Relaxed structures: BaSrTi2O6

A uniaxial stress strained BaSrTi2O6 along [100]. Positive strain is tensile. Indices refer to the conventional cell of the ordered crystal (Imm2). On the cubic axes of the simpler crystal in which Sr and Ba aren't told apart, [100] is of the type <110>. The atoms and the rest of the lattice relaxed, so that the only stress is the imposed one.

BaSrTi2O6 (Imm2), -1.2% uniaxial strain along [100], relaxed in PBEsol (Quantum ESPRESSO):
{"group": "Imm2", "cell": {"a": 5.522, "b": 7.885, "c": 5.606}, "sites": [["Ba", "2b", 0, 0.5, 0.9997], ["O", "2a", 0, 0, 0.5108], ["O", "2b", 0, 0.5, 0.5095], ["O", "8e", 0.2496, 0.2512, 0.2614], ["Sr", "2a", 0, 0, 0.9924], ["Ti", "4d", 0, 0.2501, 0.4911]]}

BaSrTi2O6 (Imm2), +1.2% uniaxial strain along [100], relaxed in PBEsol (Quantum ESPRESSO):
{"group": "Imm2", "cell": {"a": 5.656, "b": 7.822, "c": 5.604}, "sites": [["Ba", "2b", 0, 0.5, 0.9981], ["O", "2a", 0, 0, 0.5185], ["O", "2b", 0, 0.5, 0.5099], ["O", "8e", 0.247, 0.2497, 0.2627], ["Sr", "2a", 0, 0, 0.9895], ["Ti", "4d", 0, 0.25, 0.4867]]}

BaSrTi2O6 (Imm2), +2.4% uniaxial strain along [100], relaxed in PBEsol (Quantum ESPRESSO):
{"group": "Imm2", "cell": {"a": 5.723, "b": 7.789, "c": 5.611}, "sites": [["Ba", "2b", 0, 0.5, 0.9971], ["O", "2a", 0, 0, 0.5235], ["O", "2b", 0, 0.5, 0.5103], ["O", "8e", 0.2451, 0.2486, 0.2634], ["Sr", "2a", 0, 0, 0.9879], ["Ti", "4d", 0, 0.2498, 0.4839]]}

BaSrTi2O6 (Imm2), +2.4% uniaxial strain along [100], other dimensions held, relaxed in PBEsol (Quantum ESPRESSO):
{"group": "Imm2", "cell": {"a": 5.723, "b": 7.854, "c": 5.604}, "sites": [["Ba", "2b", 0, 0.5, 0.9971], ["O", "2a", 0, 0, 0.5207], ["O", "2b", 0, 0.5, 0.5102], ["O", "8e", 0.2455, 0.2494, 0.264], ["Sr", "2a", 0, 0, 0.9877], ["Ti", "4d", 0, 0.2499, 0.4841]]}
